Relaxed structures: Pb2SnCd2S5

In Pb2SnCd2S5, every S atom was replaced by Se or Te. Each began in the structure of Pb2SnCd2S5, and the atoms and the lattice relaxed within its symmetry.

Pb2SnCd2S5 (R3m), relaxed in PBEsol (Quantum ESPRESSO):
{"group": "R3m", "cell": {"a": 4.014, "c": 48.813}, "sites": [["Cd", "3a", 0, 0, 0.1992], ["Cd", "3a", 0, 0, 0.4002], ["Pb", "3a", 0, 0, 0.5988], ["Pb", "3a", 0, 0, 0.7997], ["S", "3a", 0, 0, 0.0962], ["S", "3a", 0, 0, 0.3018], ["S", "3a", 0, 0, 0.5028], ["S", "3a", 0, 0, 0.7035], ["S", "3a", 0, 0, 0.8953], ["Sn", "3a", 0, 0, 0.0025]]}

Pb2SnCd2Se5 (R3m), held on the lattice of Pb2SnCd2S5, relaxed in PBEsol (Quantum ESPRESSO):
{"group": "R3m", "cell": {"a": 4.014, "c": 48.81}, "sites": [["Cd", "3a", 0, 0, 0.1993], ["Cd", "3a", 0, 0, 0.4], ["Pb", "3a", 0, 0, 0.5991], ["Pb", "3a", 0, 0, 0.7996], ["Se", "3a", 0, 0, 0.0963], ["Se", "3a", 0, 0, 0.302], ["Se", "3a", 0, 0, 0.5027], ["Se", "3a", 0, 0, 0.7031], ["Se", "3a", 0, 0, 0.8957], ["Sn", "3a", 0, 0, 0.0022]]}
